Computed properties of Ni5InP (P4/mmm)

The starting structure is a calculated one, made by putting other elements into a structure from the Materials Project or the Crystallography Open Database and relaxing it with the learned potential PET-OMat.

Our DFT code relaxed the cell in r2SCAN, with our DFT code's soft PAW datasets, plane waves to 500 eV, Gaussian smearing of 0.1 eV. A copy was also relaxed with PBEsol (our DFT code).

Computing times, on virtual CPUs of a shared AMD EPYC server
Method | k-points | One run
r2SCAN (our DFT code) | 9×9×6 | 32 s on 1 CPU
PBEsol (our DFT code) | 9×9×6 | 21 s on 1 CPU
r2SCAN+rVV10 (our DFT code) | 9×9×6 | 18 s on 1 CPU
HSE06 (our DFT code) | 7×7×5 | 36 s on 4 CPUs
HSE12+SOC (our DFT code) | 7×7×5 | 1.9 min on 12 CPUs
PBEsol+DMFT (w2dynamics) | 12×12×6 | not given
One run is the wall time to compute the 7-atom cell from scratch, at fixed geometry with those k-points, plus any analysis of its bands, orbitals and charges, which differs between methods. DMFT's k-points and times are for primitive cells, which can have fewer atoms, and one run covers its bands and all the iterations of its loop.

The properties listed below are for a state with no moment on Ni. The formation energy's elemental references include orthorhombic P. The resistivity is only the part that phonons cause in a perfect, ordered crystal, by the Boltzmann equation with harmonic phonons and no thermal expansion. In tests, half of 74 compounds measured 1.1 to 2 times r2SCAN's value, or 1.2 to 2.1 times PBEsol's, in part from their defects. A quarter measured more, carbides often several times as much, and a few about a third less than was computed. The mean over directions is the inverse of the mean conductivity, and is near a polycrystal's value.

{"space_group": "P4/mmm (No. 123)", "abc_angstrom": [3.652, 3.652, 6.366], "angles": [90, 90, 90], "sites": [["P", "1b", 0, 0, 0.5], ["Ni", "1a", 0, 0, 0], ["Ni", "4i", 0, 0.5, 0.3005], ["In", "1c", 0.5, 0.5, 0]]}

Property | Method and value
Formation energy (eV/atom) | r2SCAN gives −0.329, PBEsol gives −0.367
Volume per atom (Å³) | r2SCAN gives 12.13, PBEsol gives 12.01
Resistivity from phonons at 300 K (mean over directions), in μΩ cm | r2SCAN gives 11.4, PBEsol gives 11.4
Bulk modulus (GPa) | PBEsol gives 194

It has no band gap in r2SCAN, and the states at the Fermi level are mainly Ni d. It has none in HSE06 or HSE12+SOC either. VdW-DF2 in the program VASP disagrees on the volume per atom, giving 13.62 Å³. Dynamical mean-field theory (PBEsol+DMFT in w2dynamics; U = 8.5 eV and J = 0.93 eV on Ni d; a static U of 2 eV on P p) describes the paramagnet at 600 K. Such results depend on U and J, and some true Mott insulators stay metals. The paramagnet is a Fermi liquid. It has a mass enhancement of 1.4 and no large unscreened d moment.

At 0 K, r2SCAN finds no imaginary vibration in a supercell of 224 atoms.